Computed properties of TiTaWCo (F-43m)

This crystal was built from TiTaMoCo (F-43m) by replacing Mo by W.

Method
We optimised the atoms and lattice with plane-wave r2SCAN in our DFT code, keeping the symmetry. For comparison we relaxed it with the hybrid HSE06 (our DFT code) and PBEsol (our DFT code).

Computing times, on virtual CPUs of a shared AMD EPYC server
Method | k-points | One run
r2SCAN (our DFT code) | 11×11×11 | 37 s on 1 CPU
r2SCAN (VASP) | 11×11×11 | not given
PBEsol (our DFT code) | 11×11×11 | 20 s on 1 CPU
r2SCAN+SOC (VASP) | 11×11×11 | not given
TM (VASP) | 11×11×11 | not given
rSCAN (VASP) | 11×11×11 | not given
HSE06 (our DFT code) | 9×9×9 | 57 s on 4 CPUs
RPA@r2SCAN (VASP) | n/a | not given
One run is the wall time to compute the 4-atom cell from scratch, at fixed geometry with those k-points, plus any analysis of its bands, orbitals and charges, which differs between methods. The RPA's time for a cell covers about twenty starts of its program, on the primitive cell and several k-meshes, which count as one run.

The properties listed below are for a state with no moment on Co. HSE06 tends to make a metal's bands too wide and its moments too large, so a GGA is often nearer to measurement. The density of states is a broadened average over interpolated bands, and can be 20% or more from the value at the Fermi level itself.

Structure
The crystal is cubic (F-43m). Its primitive cell in JSON:
{"lattice_angstrom": [[0.0, 3.1036, 3.1036], [3.1036, 0.0, 3.1036], [3.1036, 3.1036, 0.0]], "species": ["Ti", "Co", "W", "Ta"], "fractional": [[0.0, 0.0, 0.0], [0.25, 0.25, 0.25], [0.75, 0.75, 0.75], [0.5, 0.5, 0.5]]}

Stability
At 0 K, PBEsol finds no imaginary vibration at the zone centre. The RPA's numerical error is about 5 meV per atom in a crystal with a clear gap and 15 in one without, or at times three times that, so it doesn't resolve smaller differences. Its formation energies count from magnetic elements whose own energies can be 0.1 to 0.2 eV per atom off. In RPA@r2SCAN (VASP), at the r2SCAN geometry, this crystal's formation energy from the elements is −0.092 eV/atom.

Properties
Formation energy (eV/atom): r2SCAN gives −0.089, HSE06 gives 0.004, PBEsol gives −0.153
Volume per atom (Å³): r2SCAN gives 14.95, HSE06 gives 14.94, PBEsol gives 14.67
Bulk modulus (GPa): r2SCAN gives 219, HSE06 gives 220, PBEsol gives 224
Density of states at E_F (states/eV per atom): r2SCAN gives 0.42, HSE06 gives 0.29, PBEsol gives 0.48
Shear modulus (GPa): r2SCAN gives 100, HSE06 gives 108, PBEsol gives 98
Debye temperature from elasticity (K): r2SCAN gives 374, HSE06 gives 387, PBEsol gives 369

It has no band gap in r2SCAN. It has none in HSE06 either. The force field EAM disagrees on the shear modulus, giving 51 GPa.